Relaxed structures: Ag8SnSe6

Shear strain was applied to Ag8SnSe6 between [010] and [001]. The strain is the decrease of the right angle between them, in hundredths of a radian. Only the atoms relaxed in the strained cells.

Ag8SnSe6 (Pmn21), +1.8% shear strain between [010] and [001], relaxed in PBE:
{"group": "Pm", "cell": {"a": 7.929, "b": 8.1, "c": 11.236, "beta": 91.03}, "sites": [["Ag", "1a", 0.3078, 0, 0.4606], ["Ag", "1a", 0.3766, 0, 0.034], ["Ag", "1b", 0.6223, 0.5, 0.5359], ["Ag", "1b", 0.6949, 0.5, 0.9662], ["Ag", "2c", 0.115, 0.2864, 0.3629], ["Ag", "2c", 0.171, 0.2654, 0.63], ["Ag", "2c", 0.4771, 0.1915, 0.2581], ["Ag", "2c", 0.5205, 0.3082, 0.7599], ["Ag", "2c", 0.8316, 0.2286, 0.1377], ["Ag", "2c", 0.8822, 0.2127, 0.8691], ["Se", "1a", 0.1992, 0, 0.242], ["Se", "1a", 0.495, 0, 0.6507], ["Se", "1a", 0.7107, 0, 0.0037], ["Se", "1a", 0.9944, 0, 0.6734], ["Se", "1b", 0.0091, 0.5, 0.1685], ["Se", "1b", 0.2878, 0.5, 0.5035], ["Se", "1b", 0.5092, 0.5, 0.1527], ["Se", "1b", 0.7982, 0.5, 0.7483], ["Se", "2c", 0.2413, 0.2397, 0.8875], ["Se", "2c", 0.7578, 0.2615, 0.3897], ["Sn", "1a", 0.7539, 0, 0.5164], ["Sn", "1b", 0.2478, 0.5, 0.0152]]}

Ag8SnSe6 (Pmn21), +3.6% shear strain between [010] and [001], relaxed in PBE:
{"group": "Pm", "cell": {"a": 7.93, "b": 8.1, "c": 11.237, "beta": 92.06}, "sites": [["Ag", "1a", 0.3084, 0, 0.458], ["Ag", "1a", 0.3763, 0, 0.0329], ["Ag", "1b", 0.6216, 0.5, 0.537], ["Ag", "1b", 0.6974, 0.5, 0.9694], ["Ag", "2c", 0.1134, 0.2862, 0.3596], ["Ag", "2c", 0.1712, 0.2637, 0.6265], ["Ag", "2c", 0.4756, 0.1915, 0.2574], ["Ag", "2c", 0.5197, 0.3082, 0.7609], ["Ag", "2c", 0.8336, 0.2242, 0.1423], ["Ag", "2c", 0.8819, 0.2121, 0.872], ["Se", "1a", 0.1978, 0, 0.2387], ["Se", "1a", 0.4964, 0, 0.6498], ["Se", "1a", 0.7104, 0, 0.0036], ["Se", "1a", 0.9968, 0, 0.6749], ["Se", "1b", 0.0094, 0.5, 0.1651], ["Se", "1b", 0.287, 0.5, 0.5027], ["Se", "1b", 0.5111, 0.5, 0.1538], ["Se", "1b", 0.7973, 0.5, 0.7513], ["Se", "2c", 0.2409, 0.2404, 0.8865], ["Se", "2c", 0.7572, 0.2619, 0.3908], ["Sn", "1a", 0.7543, 0, 0.5171], ["Sn", "1b", 0.2489, 0.5, 0.0147]]}

Ag8SnSe6 (Pmn21), +5.4% shear strain between [010] and [001], relaxed in PBE:
{"group": "Pm", "cell": {"a": 7.932, "b": 8.1, "c": 11.239, "beta": 93.09}, "sites": [["Ag", "1a", 0.3084, 0, 0.4561], ["Ag", "1a", 0.3761, 0, 0.0322], ["Ag", "1b", 0.6218, 0.5, 0.5374], ["Ag", "1b", 0.7003, 0.5, 0.9724], ["Ag", "2c", 0.112, 0.2862, 0.357], ["Ag", "2c", 0.1719, 0.2625, 0.6241], ["Ag", "2c", 0.4737, 0.1916, 0.2568], ["Ag", "2c", 0.5192, 0.308, 0.7622], ["Ag", "2c", 0.8348, 0.2205, 0.1462], ["Ag", "2c", 0.8816, 0.211, 0.8739], ["Se", "1a", 0.1962, 0, 0.2359], ["Se", "1a", 0.4981, 0, 0.6492], ["Se", "1a", 0.7098, 0, 0.003], ["Se", "1a", 0.9994, 0, 0.6758], ["Se", "1b", 0.0095, 0.5, 0.1617], ["Se", "1b", 0.2865, 0.5, 0.5022], ["Se", "1b", 0.5129, 0.5, 0.1547], ["Se", "1b", 0.7961, 0.5, 0.7538], ["Se", "2c", 0.2406, 0.2409, 0.8855], ["Se", "2c", 0.7567, 0.2621, 0.3915], ["Sn", "1a", 0.7543, 0, 0.5177], ["Sn", "1b", 0.2494, 0.5, 0.0141]]}
